Relaxed structures: SrMg2Ti2O7

Hydrostatic pressure was applied to SrMg2Ti2O7. The atoms and the lattice relaxed at each pressure.

SrMg2Ti2O7 (Imm2), relaxed in r2SCAN+rVV10 (our DFT code):
{"group": "Imm2", "cell": {"a": 3.955, "b": 16.48, "c": 4.043}, "sites": [["Mg", "4d", 0, 0.25, 0.4504], ["O", "2b", 0, 0.5, 0.9328], ["O", "4d", 0, 0.1176, 0.448], ["O", "4d", 0, 0.2668, 0.9476], ["O", "4d", 0, 0.3832, 0.4384], ["Sr", "2a", 0, 0, 0.9842], ["Ti", "4d", 0, 0.3858, 0.9879]]}

SrMg2Ti2O7 (Imm2), relaxed in MS1 (VASP):
{"group": "Imm2", "cell": {"a": 3.987, "b": 16.73, "c": 4.005}, "sites": [["Mg", "4d", 0, 0.2499, 0.5472], ["O", "2b", 0, 0.5, 0.0544], ["O", "4d", 0, 0.1176, 0.5485], ["O", "4d", 0, 0.2674, 0.0485], ["O", "4d", 0, 0.3825, 0.5525], ["Sr", "2a", 0, 0, 0.0314], ["Ti", "4d", 0, 0.3856, 0.0296]]}

SrMg2Ti2O7 (Imm2), relaxed in HSE06 (our DFT code):
{"group": "Imm2", "cell": {"a": 3.944, "b": 16.509, "c": 4.081}, "sites": [["Mg", "4d", 0, 0.2502, 0.4498], ["O", "2b", 0, 0.5, 0.93], ["O", "4d", 0, 0.1175, 0.4472], ["O", "4d", 0, 0.2681, 0.9463], ["O", "4d", 0, 0.3838, 0.4324], ["Sr", "2a", 0, 0, 0.9934], ["Ti", "4d", 0, 0.3863, 0.9934]]}

SrMg2Ti2O7 (Imm2), at 4 GPa, relaxed in r2SCAN (our DFT code):
{"group": "Imm2", "cell": {"a": 3.941, "b": 16.395, "c": 4.009}, "sites": [["Mg", "4d", 0, 0.25, 0.4508], ["O", "2b", 0, 0.5, 0.9344], ["O", "4d", 0, 0.1176, 0.4486], ["O", "4d", 0, 0.2662, 0.9483], ["O", "4d", 0, 0.383, 0.441], ["Sr", "2a", 0, 0, 0.98], ["Ti", "4d", 0, 0.3856, 0.985]]}

SrMg2Ti2O7 (Imm2), at 4 GPa, relaxed in PBEsol (our DFT code):
{"group": "Imm2", "cell": {"a": 3.933, "b": 16.352, "c": 4.002}, "sites": [["Mg", "4d", 0, 0.25, 0.4503], ["O", "2b", 0, 0.5, 0.9304], ["O", "4d", 0, 0.1168, 0.4486], ["O", "4d", 0, 0.2663, 0.9477], ["O", "4d", 0, 0.3837, 0.4418], ["Sr", "2a", 0, 0, 0.9832], ["Ti", "4d", 0, 0.3859, 0.9856]]}

SrMg2Ti2O7 (Imm2), at 4 GPa, relaxed in r2SCAN+rVV10 (our DFT code):
{"group": "Imm2", "cell": {"a": 3.936, "b": 16.353, "c": 3.99}, "sites": [["Mg", "4d", 0, 0.2499, 0.4511], ["O", "2b", 0, 0.5, 0.9357], ["O", "4d", 0, 0.1175, 0.449], ["O", "4d", 0, 0.2658, 0.9489], ["O", "4d", 0, 0.3829, 0.4428], ["Sr", "2a", 0, 0, 0.977], ["Ti", "4d", 0, 0.3854, 0.9827]]}

SrMg2Ti2O7 (Imm2), at 4 GPa, relaxed in HSE06 (our DFT code):
{"group": "Imm2", "cell": {"a": 3.928, "b": 16.396, "c": 4.008}, "sites": [["Mg", "4d", 0, 0.2499, 0.5496], ["O", "2b", 0, 0.5, 0.0661], ["O", "4d", 0, 0.1174, 0.5515], ["O", "4d", 0, 0.2672, 0.0522], ["O", "4d", 0, 0.3834, 0.5614], ["Sr", "2a", 0, 0, 0.0169], ["Ti", "4d", 0, 0.386, 0.0129]]}

SrMg2Ti2O7 (Imm2), at 8 GPa, relaxed in r2SCAN (our DFT code):
{"group": "Imm2", "cell": {"a": 3.922, "b": 16.272, "c": 3.964}, "sites": [["Mg", "4d", 0, 0.2499, 0.5485], ["O", "2b", 0, 0.5, 0.0629], ["O", "4d", 0, 0.1176, 0.5505], ["O", "4d", 0, 0.2653, 0.0506], ["O", "4d", 0, 0.3828, 0.5553], ["Sr", "2a", 0, 0, 0.0259], ["Ti", "4d", 0, 0.3852, 0.0198]]}

SrMg2Ti2O7 (Imm2), at 8 GPa, relaxed in PBEsol (our DFT code):
{"group": "Imm2", "cell": {"a": 3.914, "b": 16.221, "c": 3.958}, "sites": [["Mg", "4d", 0, 0.2499, 0.451], ["O", "2b", 0, 0.5, 0.9332], ["O", "4d", 0, 0.1169, 0.4495], ["O", "4d", 0, 0.2653, 0.9489], ["O", "4d", 0, 0.3835, 0.4453], ["Sr", "2a", 0, 0, 0.9768], ["Ti", "4d", 0, 0.3855, 0.9811]]}

SrMg2Ti2O7 (Imm2), at 8 GPa, relaxed in r2SCAN+rVV10 (our DFT code):
{"group": "Imm2", "cell": {"a": 3.916, "b": 16.227, "c": 3.95}, "sites": [["Mg", "4d", 0, 0.2499, 0.4518], ["O", "2b", 0, 0.5, 0.9383], ["O", "4d", 0, 0.1176, 0.4498], ["O", "4d", 0, 0.2649, 0.95], ["O", "4d", 0, 0.3827, 0.4461], ["Sr", "2a", 0, 0, 0.9718], ["Ti", "4d", 0, 0.3851, 0.978]]}

SrMg2Ti2O7 (Imm2), at 8 GPa, relaxed in HSE06 (our DFT code):
{"group": "Imm2", "cell": {"a": 3.91, "b": 16.277, "c": 3.958}, "sites": [["Mg", "4d", 0, 0.2498, 0.5489], ["O", "2b", 0, 0.5, 0.0632], ["O", "4d", 0, 0.1173, 0.5505], ["O", "4d", 0, 0.2663, 0.051], ["O", "4d", 0, 0.3831, 0.5571], ["Sr", "2a", 0, 0, 0.0239], ["Ti", "4d", 0, 0.3856, 0.0182]]}

SrMg2Ti2O7 (Imm2), at 12 GPa, relaxed in r2SCAN (our DFT code):
{"group": "Imm2", "cell": {"a": 3.904, "b": 16.154, "c": 3.929}, "sites": [["Mg", "4d", 0, 0.2499, 0.4522], ["O", "2b", 0, 0.5, 0.9397], ["O", "4d", 0, 0.1176, 0.4503], ["O", "4d", 0, 0.2644, 0.9506], ["O", "4d", 0, 0.3826, 0.4475], ["Sr", "2a", 0, 0, 0.9694], ["Ti", "4d", 0, 0.3849, 0.9757]]}

SrMg2Ti2O7 (Imm2), at 12 GPa, relaxed in PBEsol (our DFT code):
{"group": "Imm2", "cell": {"a": 3.895, "b": 16.096, "c": 3.923}, "sites": [["Mg", "4d", 0, 0.2499, 0.4518], ["O", "2b", 0, 0.5, 0.9359], ["O", "4d", 0, 0.1169, 0.4503], ["O", "4d", 0, 0.2643, 0.95], ["O", "4d", 0, 0.3833, 0.448], ["Sr", "2a", 0, 0, 0.9719], ["Ti", "4d", 0, 0.3851, 0.9769]]}

SrMg2Ti2O7 (Imm2), at 12 GPa, relaxed in r2SCAN+rVV10 (our DFT code):
{"group": "Imm2", "cell": {"a": 3.898, "b": 16.109, "c": 3.918}, "sites": [["Mg", "4d", 0, 0.2499, 0.4526], ["O", "2b", 0, 0.5, 0.941], ["O", "4d", 0, 0.1176, 0.4507], ["O", "4d", 0, 0.264, 0.9511], ["O", "4d", 0, 0.3825, 0.4488], ["Sr", "2a", 0, 0, 0.9674], ["Ti", "4d", 0, 0.3847, 0.9734]]}

SrMg2Ti2O7 (Imm2), at 12 GPa, relaxed in HSE06 (our DFT code):
{"group": "Imm2", "cell": {"a": 3.893, "b": 16.161, "c": 3.921}, "sites": [["Mg", "4d", 0, 0.2498, 0.4519], ["O", "2b", 0, 0.5, 0.9396], ["O", "4d", 0, 0.1173, 0.4504], ["O", "4d", 0, 0.2654, 0.9503], ["O", "4d", 0, 0.3829, 0.4463], ["Sr", "2a", 0, 0, 0.9707], ["Ti", "4d", 0, 0.3853, 0.9767]]}
